MoPtNi2 (I4/mmm)

The starting structure is a calculated one from the Alexandria database (agm003183181).

Method
Our DFT code relaxed the cell in r2SCAN, with our DFT code's soft PAW datasets, plane waves to 500 eV, Gaussian smearing of 0.1 eV. A copy was also relaxed with the hybrid HSE06 (our DFT code).

Computing times, on virtual CPUs of a shared AMD EPYC server
Method | k-points | One run
r2SCAN (our DFT code) | 13×13×13 | 47 s on 1 CPU
TM (VASP) | 13×13×13 | not given
LAK (VASP) | 13×13×13 | not given
HSE06 (our DFT code) | 11×11×11 | 37 s on 8 CPUs
HISS (our DFT code) | 11×11×11 | 40 s on 8 CPUs
One run is the wall time to compute the 4-atom cell from scratch, at fixed geometry with those k-points, plus any analysis of its bands, orbitals and charges, which differs between methods.

The properties listed below are for a state with no moment on Ni. The plasma energy is the unscreened one, from the bands' slopes on the Fermi surface, which was sampled on a fine grid of its own, and not on the k-mesh. It is not the plasmon's energy, which is shifted by transitions between bands. Among metals that have been measured, Drude fits to optical data mostly come within 10% of such values for simple and noble metals. They are up to about 40% lower for transition metals and their compounds, and lower still for strongly correlated ones. The mean over directions is a root mean square, and can be far from the value in any one direction: here the values in the basal plane and along c differ by a factor of up to 2.1. Spin-orbit coupling can matter with Pt: in tests on metals with 5d elements, it lowered the plasma energy by 5% typically and 17% at most. The resistivity is only the part that phonons cause in a perfect, ordered crystal, by the Boltzmann equation with harmonic phonons and no thermal expansion. In tests, half of 74 compounds measured 1.1 to 2 times r2SCAN's value, or 1.2 to 2.1 times PBEsol's, in part from their defects. A quarter measured more, carbides often several times as much, and a few about a third less than was computed. Spin-orbit coupling is left out, and can matter with Pt: in tests with Ta, W, Re, Ir and Pt, leaving it out put the resistivity 4 to 36% low. The mean over directions is the inverse of the mean conductivity, and is near a polycrystal's value. HSE06 tends to make a metal's bands too wide and its moments too large, so a GGA is often nearer to measurement.

Structure
data_MoPtNi2
_symmetry_space_group_name_H-M 'I4/mmm'
_symmetry_Int_Tables_number 139
_cell_length_a 3.743
_cell_length_b 3.743
_cell_length_c 7.344
_cell_angle_alpha 90
_cell_angle_beta 90
_cell_angle_gamma 90
loop_
_atom_site_label
_atom_site_fract_x
_atom_site_fract_y
_atom_site_fract_z
Ni1 0 0.5 0.25
Mo1 0 0 0
Pt1 0 0 0.5

Stability
At 0 K, r2SCAN finds no imaginary vibration in a supercell of 500 atoms.

Properties
Property | Method and value
Formation energy (eV/atom) | r2SCAN gives −0.108, HSE06 gives −0.038
Volume per atom (Å³) | r2SCAN gives 12.86, HSE06 gives 12.72
Resistivity from phonons at 300 K (mean over directions), in μΩ cm | r2SCAN gives 17.7
Drude plasma energy (mean over directions), in eV | r2SCAN gives 5.00

It has no band gap in r2SCAN, and the states at the Fermi level are mainly Mo d and Ni d. It has none in HSE06 or HISS either. The force field EAM has no result, as it relaxes the crystal to another structure.